Tetragonal Sn3STe2 from first principles

This crystal was modelled from Pb3STe2 (I4/mmm; itself made from PbTe by substitution) by replacing Pb by Sn.

How was it computed?
Structure relaxed by PBEsol in the program VASP. Relaxed separately: the machine-learned potential PET-MAD-S 1.6 and rSCAN (VASP).

Computing times, on virtual CPUs of a shared server
Method | k-points | One run
PBEsol (VASP) | 8×8×8 | 2.4 min on 1 CPU
rSCAN (VASP) | 8×8×8 | 3.5 min on 1 CPU
PET-MAD-S 1.6 | n/a | under 1 s on 1 CPU
One run is the wall time to compute the 6-atom cell from scratch, at fixed geometry with those k-points, plus any analysis of its bands, orbitals and charges, which differs between methods.

A machine-learned potential finds that this structure, once disturbed, distorts and gains at least 25 meV per atom. The formation energy's elemental references include the S8 molecule.

Where are the atoms?
The crystal is tetragonal (I4/mmm). Its primitive cell in POSCAR format:
Sn3STe2
1.0
0 -3.0699 -3.0699
0 -3.0699 3.0699
-9.1459 0 -3.0699
S Te Sn
1 2 3
Direct
0 0 0
0.6702 0.3298 0.6597
0.3298 0.6702 0.3403
0.5 0.5 0
0.8456 0.1544 0.3089
0.1544 0.8456 0.6911

What does the calculation predict?
Property | PBEsol | PET-MAD-S 1.6 | rSCAN
Formation energy (eV/atom) | −0.295 | −0.284 | −0.257
Volume per atom (Å³) | 28.73 | 30.07 | 29.85
Bulk modulus (GPa) | n/a | 41 | n/a

It has no band gap in PBEsol.

What is known of its stability?
At 0 K, PET-MAD-S 1.6 finds it unstable, with imaginary vibration at the zone centre (down to 125i cm⁻¹).